SmLa2Ni2Sb7 (Cmmm)

The starting structure is that of La3Co2Sn7 (Cmmm), with the La on one of its sites replaced by Sm, Co replaced by Ni, and Sn replaced by Sb.

VASP relaxed the atoms and the lattice in PBE, with PBE PAW potentials (Ni_pv, Sb, La, Sm_3), a 520 eV cutoff, Gaussian smearing of 0.1 eV and 6×6×6 k-points along the computed cell's own vectors. The spins are collinear and spin–orbit coupling is left out, so no moment has an orbital part. An atom's moment is the part within a sphere round it, so the atoms' moments needn't add up to the cell's.

Computing times, on virtual CPUs of a shared server
Method | k-points | Work | Runs | Total CPU time
PBE (VASP) | 6×6×6 | 1 cell of 12 atoms, relaxed | 11 | 12 h
A total includes any relaxation, mostly from another method's geometry, and further runs for band edges, spin states, other properties or references, whose cells and meshes can differ.

A machine-learned potential finds that the relaxed structure, once disturbed, distorts and gains about 55 meV per atom or more. The 4f electrons of Sm are frozen in the core, as in Sm³⁺, so no computed moment includes theirs. By Hund's rules the free ion has 0.71 μB, from spin and orbit together, and a crystal's field can lower that. The PBE formation energy is against the pure elements, each relaxed by the same method, and has no fitted corrections. In a test on known compounds, such values lay typically 0.05 eV per atom from measured enthalpies, and over 0.18 in one case of ten. It doesn't show whether the crystal is stable against other compounds.

The crystal is orthorhombic, Cmmm (No. 65), with a = 4.951 Å, b = 27.297 Å, c = 4.538 Å. These and the sites are of the conventional cell, and the computed one has 12 atoms.

Element | Site | Position | Spin moment in PBE, without the 4f electrons of Sm (μB)
Ni | 4j | 0, 0.1271, 1/2 | 0.00
Sb | 4j | 0, 0.2186, 1/2 | 0.00
Sb | 4i | 0, 0.0889, 0 | 0.00
Sb | 2b | 0, 1/2, 0 | 0.00
Sb | 4j | 0, 0.4093, 1/2 | 0.00
La | 4i | 0, 0.3151, 0 | 0.00
Sm | 2d | 0, 0, 1/2 | 0.00

Net spin moment of the 12-atom cell, without the 4f electrons of Sm: PBE gives 0.00 μB
Formation energy: PBE gives −0.578 eV/atom
Volume: PBE gives 25.56 Å³ per atom

In PBE the state given has no atom with a moment of 0.1 μB or more, and no gap or one of under 0.1 eV. Its spins started with sizes of 1.5 μB on Ni. The crystal was first relaxed from a start with parallel spins, and two other patterns of signs were then tried at that geometry. Both ended with much the same moments as the first. An order that wasn't tried may lie lower. The relaxation kept the symmetry of the atoms and their starting spins. Any distortions of under 0.02 Å were then averaged out.